MnIrGe (Pnma)

The starting structure is Materials Project mp-1211046.

Method
VASP relaxed the atoms and the lattice in PBE, with PBE PAW potentials (Mn_pv, Ge_d, Ir), a 520 eV cutoff, Gaussian smearing of 0.1 eV and 4×7×4 k-points along the computed cell's own vectors. The spins are collinear and spin–orbit coupling is left out, so no moment has an orbital part. An atom's moment is the part within a sphere round it, so the atoms' moments needn't add up to the cell's. In a test, such moments on V to Ni lay typically 0.2 to 0.4 μB from measured ordered moments. In a test, a search of spin orders like the one below ended with antiparallel spins for three in four known antiferromagnets, and with parallel ones for seven in eight ferromagnets.

Computing times, on virtual CPUs of a shared Intel Xeon server
Method | k-points | Work | Runs | Total CPU time
PBE (VASP) | 4×7×4 | 1 cell of 12 atoms, relaxed | 6 | 3.1 h
A total includes any relaxation, mostly from another method's geometry, and further runs for band edges, spin states, other properties or references, whose cells and meshes can differ.

The PBE formation energy is against the pure elements, each relaxed by the same method, and has no fitted corrections. In a test on known compounds, such values lay typically 0.05 eV per atom from measured enthalpies, and over 0.18 in one case of ten. It doesn't show whether the crystal is stable against other compounds.

Structure
The crystal is orthorhombic (Pnma). Its 12-atom cell in fractional coordinates:
a, b, c = 6.09, 3.968, 7.486 Å; α, β, γ = 90°, 90°, 90°
Mn 0.5374 0.25 0.1904
Mn 0.4626 0.75 0.8096
Mn 0.9626 0.75 0.6904
Mn 0.0374 0.25 0.3096
Ge 0.7554 0.25 0.8809
Ge 0.2446 0.75 0.1191
Ge 0.7446 0.75 0.3809
Ge 0.2554 0.25 0.6191
Ir 0.6646 0.25 0.5638
Ir 0.3354 0.75 0.4362
Ir 0.8354 0.75 0.0638
Ir 0.1646 0.25 0.9362

Spin moments in μB, in the same order of atoms:
PBE: 3.55 3.55 3.55 3.55 −0.07 −0.07 −0.07 −0.07 0.13 0.13 0.13 0.13

Results
Property | Method and value
Net spin moment of the 12-atom cell | PBE gives 14.79 μB
Formation energy | PBE gives −0.222 eV/atom
Volume | PBE gives 15.07 Å³ per atom

In PBE the state given has parallel spins, and no gap or one of under 0.1 eV. Its spins started with sizes of 4 μB on Mn. The crystal was first relaxed from a start with parallel spins, and two other patterns of signs were then tried at that geometry. The first state is the one given. The nearest other had antiparallel spins that cancel, and lay 52 meV per atom of Mn above it. An order that wasn't tried may lie lower. The relaxation kept the symmetry of the atoms and their starting spins. Any distortions of under 0.02 Å were then averaged out.